Relaxed structures: Pb2SeTe

In Pb2SeTe, every Pb atom was replaced by Sr or Ba. Each began in the structure of Pb2SeTe, and the atoms and the lattice relaxed within its symmetry.

Pb2SeTe (R-3m), relaxed in PBEsol:
{"group": "R-3m", "cell": {"a": 4.434, "c": 21.709}, "sites": [["Pb", "6c", 0, 0, 0.2444], ["Se", "3b", 0, 0, 0.5], ["Te", "3a", 0, 0, 0]]}

Sr2SeTe (R-3m), relaxed in PBEsol:
{"group": "R-3m", "cell": {"a": 4.519, "c": 22.239}, "sites": [["Se", "3b", 0, 0, 0.5], ["Sr", "6c", 0, 0, 0.2449], ["Te", "3a", 0, 0, 0]]}

Ba2SeTe (R-3m), relaxed in PBEsol:
{"group": "R-3m", "cell": {"a": 4.761, "c": 23.423}, "sites": [["Ba", "6c", 0, 0, 0.245], ["Se", "3b", 0, 0, 0.5], ["Te", "3a", 0, 0, 0]]}

Ba2SeTe (R-3m), held on the lattice of Pb2SeTe, relaxed in r2SCAN:
{"group": "R-3m", "cell": {"a": 4.494, "c": 21.995}, "sites": [["Ba", "6c", 0, 0, 0.2444], ["Se", "3b", 0, 0, 0.5], ["Te", "3a", 0, 0, 0]]}
